Relaxed structures: Li3Sb

In Li3Sb, every Sb atom was replaced by P or As. Each began in the structure of Li3Sb, and the atoms and the lattice relaxed within its symmetry.

Li3Sb (Fm-3m), relaxed in revPBE+D3(BJ)+SOC (VASP):
{"group": "Fm-3m", "cell": {"a": 6.259}, "sites": [["Li", "4b", 0, 0, 0.5], ["Li", "8c", 0.25, 0.25, 0.25], ["Sb", "4a", 0, 0, 0]]}

Li3Sb (Fm-3m), relaxed in rSCAN (GPAW):
{"group": "Fm-3m", "cell": {"a": 6.562}, "sites": [["Li", "4b", 0, 0, 0.5], ["Li", "8c", 0.25, 0.25, 0.25], ["Sb", "4a", 0, 0, 0]]}

Li3P (Fm-3m), relaxed in PBEsol (Quantum ESPRESSO):
{"group": "Fm-3m", "cell": {"a": 5.894}, "sites": [["Li", "4b", 0, 0, 0.5], ["Li", "8c", 0.25, 0.25, 0.25], ["P", "4a", 0, 0, 0]]}

Li3P (Fm-3m), relaxed in revPBE+D3(BJ)+SOC (VASP):
{"group": "Fm-3m", "cell": {"a": 5.642}, "sites": [["Li", "4b", 0, 0, 0.5], ["Li", "8c", 0.25, 0.25, 0.25], ["P", "4a", 0, 0, 0]]}

Li3P (Fm-3m), relaxed in rSCAN (GPAW):
{"group": "Fm-3m", "cell": {"a": 5.946}, "sites": [["Li", "4b", 0, 0, 0.5], ["Li", "8c", 0.25, 0.25, 0.25], ["P", "4a", 0, 0, 0]]}

Li3As (Fm-3m), relaxed in revPBE+D3(BJ)+SOC (VASP):
{"group": "Fm-3m", "cell": {"a": 5.832}, "sites": [["As", "4a", 0, 0, 0], ["Li", "4b", 0, 0, 0.5], ["Li", "8c", 0.25, 0.25, 0.25]]}

Li3As (Fm-3m), relaxed in rSCAN (GPAW):
{"group": "Fm-3m", "cell": {"a": 6.131}, "sites": [["As", "4a", 0, 0, 0], ["Li", "4b", 0, 0, 0.5], ["Li", "8c", 0.25, 0.25, 0.25]]}

Li3As (Fm-3m), held on the lattice of Li3Sb, relaxed in PBEsol (Quantum ESPRESSO):
{"group": "Fm-3m", "cell": {"a": 6.489}, "sites": [["As", "4a", 0, 0, 0], ["Li", "4b", 0, 0, 0.5], ["Li", "8c", 0.25, 0.25, 0.25]]}

Li3As (Fm-3m), held on the lattice of Li3Sb, relaxed in revPBE+D3(BJ)+SOC (VASP):
{"group": "Fm-3m", "cell": {"a": 6.258}, "sites": [["As", "4a", 0, 0, 0], ["Li", "4b", 0, 0, 0.5], ["Li", "8c", 0.25, 0.25, 0.25]]}

Li3As (Fm-3m), held on the lattice of Li3Sb, relaxed in rSCAN (GPAW):
{"group": "Fm-3m", "cell": {"a": 6.562}, "sites": [["As", "4a", 0, 0, 0], ["Li", "4b", 0, 0, 0.5], ["Li", "8c", 0.25, 0.25, 0.25]]}
